Relaxed structures: Pb2SSe

The crystal structure of Pb2SSe was changed from R3m to R-3m or P4/mmm. The composition was held, and the atoms and the lattice relaxed within each structure's symmetry.

Pb2SSe (R3m), unstable to distortion according to a learned potential, relaxed in PBE (VASP):
{"group": "R3m", "cell": {"a": 4.777, "c": 23.538}, "sites": [["Pb", "3a", 0, 0, 0.5037], ["Pb", "3a", 0, 0, 0.9965], ["S", "3a", 0, 0, 0.6266], ["Se", "3a", 0, 0, 0.1232]]}
